Relaxed structures: GaTe

In a sheet of GaTe, one Te atom in 18 was replaced by S, As or Bi. All runs used one cell of 36 atoms, in which the atoms and the in-plane lattice relaxed.

A sheet of GaTe, relaxed in rSCAN (GPAW):
36
Lattice="12.2641 0 0 -6.1321 10.621 0 0 0 18.121" pbc="T T F"
Te 2.044 1.18 6.591
Te 6.132 1.18 6.591
Te 10.22 1.18 6.591
Te 0 4.72 6.591
Te 4.088 4.72 6.591
Te 8.176 4.72 6.591
Te -2.044 8.261 6.591
Te 2.044 8.261 6.591
Te 6.132 8.261 6.591
Ga 0 0 7.842
Ga 4.088 0 7.842
Ga 8.176 0 7.842
Ga -2.044 3.54 7.842
Ga 2.044 3.54 7.842
Ga 6.132 3.54 7.842
Ga -4.088 7.081 7.842
Ga 0 7.081 7.842
Ga 4.088 7.081 7.842
Ga 0 0 10.279
Ga 4.088 0 10.279
Ga 8.176 0 10.279
Ga -2.044 3.54 10.279
Ga 2.044 3.54 10.279
Ga 6.132 3.54 10.279
Ga -4.088 7.081 10.279
Ga 0 7.081 10.279
Ga 4.088 7.081 10.279
Te 2.044 1.18 11.53
Te 6.132 1.18 11.53
Te 10.22 1.18 11.53
Te 0 4.72 11.53
Te 4.088 4.72 11.53
Te 8.176 4.72 11.53
Te -2.044 8.261 11.53
Te 2.044 8.261 11.53
Te 6.132 8.261 11.53

S substituting for Te in a sheet of GaTe, 1 in 18, relaxed in PBEsol (GPAW):
36
Lattice="12.0958 0 0 -6.0479 10.4753 0 0 0 18.121" pbc="T T F"
Te 2.016 1.164 6.473
Te 8.064 4.656 6.548
Te 6.051 1.161 6.585
Te 10.077 1.161 6.585
Te 0.001 4.66 6.585
Te 4.031 4.66 6.585
Te -2.012 8.146 6.585
Te 2.016 8.147 6.59
Te 6.044 8.146 6.585
Ga 0.036 0.021 7.828
Ga 3.996 0.021 7.828
Ga 2.016 3.45 7.828
Ga 6.059 3.498 7.854
Ga 10.069 3.498 7.854
Ga 0.002 6.984 7.876
Ga 4.03 6.984 7.876
Ga 8.064 6.971 7.854
Ga 2.016 10.474 7.876
Ga 0.121 0.07 10.267
Ga 3.911 0.07 10.267
Ga 2.016 3.352 10.267
Ga 6.06 3.499 10.289
Ga 10.068 3.499 10.289
Ga 0.003 6.985 10.313
Ga 4.029 6.985 10.313
Ga 8.064 6.969 10.289
Ga 2.016 10.472 10.313
S 2.016 1.164 11.24
Te 5.994 1.166 11.555
Te 10.134 1.166 11.555
Te 0.025 4.608 11.555
Te 4.007 4.608 11.555
Te 8.064 4.656 11.596
Te 2.016 8.147 11.603
Te -2.045 8.193 11.555
Te 6.077 8.193 11.555

As substituting for Te in a sheet of GaTe, 1 in 18, spin-polarized, relaxed in PBEsol (GPAW):
36
Lattice="12.1805 0 0 -6.0902 10.5486 0 0 0 18.121" pbc="T T F"
Te 8.12 4.688 6.542
Te 2.03 8.204 6.538
Te 2.03 1.172 6.622
Te 6.097 1.175 6.591
Te 10.144 1.175 6.591
Te -0.006 4.692 6.591
Te 4.066 4.692 6.591
Te -2.03 8.197 6.591
Te 6.09 8.197 6.591
Ga 6.107 3.526 7.847
Ga 10.134 3.526 7.847
Ga 0.018 7.043 7.844
Ga 4.042 7.043 7.844
Ga 8.12 7.013 7.847
Ga 2.03 10.528 7.844
Ga 2.03 3.527 7.864
Ga -2.02 10.543 7.864
Ga 6.08 10.543 7.864
Ga 0.105 0.06 10.332
Ga 3.956 0.06 10.332
Ga 2.03 3.395 10.332
Ga 6.101 3.522 10.285
Ga 10.14 3.522 10.285
Ga 0.014 7.04 10.277
Ga 4.046 7.04 10.277
Ga 8.12 7.02 10.285
Ga 2.03 10.533 10.277
As 2.03 1.172 11.335
Te 6.084 1.169 11.518
Te 10.157 1.169 11.518
Te 0.006 4.684 11.518
Te 4.054 4.684 11.518
Te -2.031 8.212 11.518
Te 6.091 8.212 11.518
Te 8.12 4.688 11.57
Te 2.03 8.204 11.57

Bi substituting for Te in a sheet of GaTe, 1 in 18, spin-polarized, relaxed in PBEsol (GPAW):
36
Lattice="12.2607 0 0 -6.1303 10.618 0 0 0 18.121" pbc="T T F"
Te 2.043 8.258 6.517
Te 6.131 1.184 6.587
Te 10.217 1.184 6.587
Te -0.004 4.717 6.587
Te 4.091 4.717 6.587
Te 8.174 4.719 6.556
Te -2.047 8.256 6.587
Te 6.134 8.256 6.587
Te 2.043 1.18 6.683
Ga 6.141 3.546 7.837
Ga 10.206 3.546 7.837
Ga 0.019 7.09 7.813
Ga 4.068 7.09 7.813
Ga 8.174 7.066 7.837
Ga 2.043 10.596 7.813
Ga 2.043 3.569 7.876
Ga -2.018 10.603 7.876
Ga 6.105 10.603 7.876
Ga 0.015 7.087 10.244
Ga 4.072 7.087 10.244
Ga 2.043 10.601 10.244
Ga 0.018 0.01 10.348
Ga 4.069 0.01 10.348
Ga 2.043 3.519 10.348
Ga 6.133 3.541 10.277
Ga 10.215 3.541 10.277
Ga 8.174 7.076 10.277
Te 6.169 1.174 11.504
Te 10.178 1.174 11.504
Te 8.174 4.719 11.532
Te -0.014 4.756 11.504
Te 4.101 4.756 11.504
Te -2.019 8.228 11.504
Te 6.105 8.228 11.504
Te 2.043 8.258 11.524
Bi 2.043 1.18 11.634

Bi substituting for Te in a sheet of GaTe, 1 in 18, spin-polarized, relaxed in rSCAN (GPAW):
36
Lattice="12.3397 0 0 -6.1699 10.6865 0 0 0 18.121" pbc="T T F"
Te 6.169 1.189 6.601
Te 10.284 1.189 6.601
Te -0.001 4.748 6.601
Te 4.115 4.748 6.601
Te 8.226 4.75 6.593
Te -2.059 8.311 6.601
Te 2.057 8.312 6.564
Te 6.172 8.311 6.601
Te 2.057 1.187 6.662
Ga 6.173 3.564 7.84
Ga 10.28 3.564 7.84
Ga 0.01 7.13 7.824
Ga 4.103 7.13 7.824
Ga 8.226 7.121 7.84
Ga 2.057 10.675 7.824
Ga 2.057 3.58 7.863
Ga -2.041 10.678 7.863
Ga 6.154 10.678 7.863
Ga -2.053 3.56 10.279
Ga 2.057 3.587 10.331
Ga 6.167 3.56 10.279
Ga -4.113 7.128 10.279
Ga 0.005 7.127 10.257
Ga 4.108 7.127 10.257
Ga -2.036 10.674 10.331
Ga 2.057 10.68 10.257
Ga 6.149 10.674 10.331
Bi 2.057 1.187 11.524
Te 6.207 1.183 11.506
Te 10.246 1.183 11.506
Te 8.226 4.75 11.508
Te -0.014 4.784 11.506
Te 4.127 4.784 11.506
Te -2.034 8.282 11.506
Te 2.057 8.312 11.502
Te 6.147 8.282 11.506
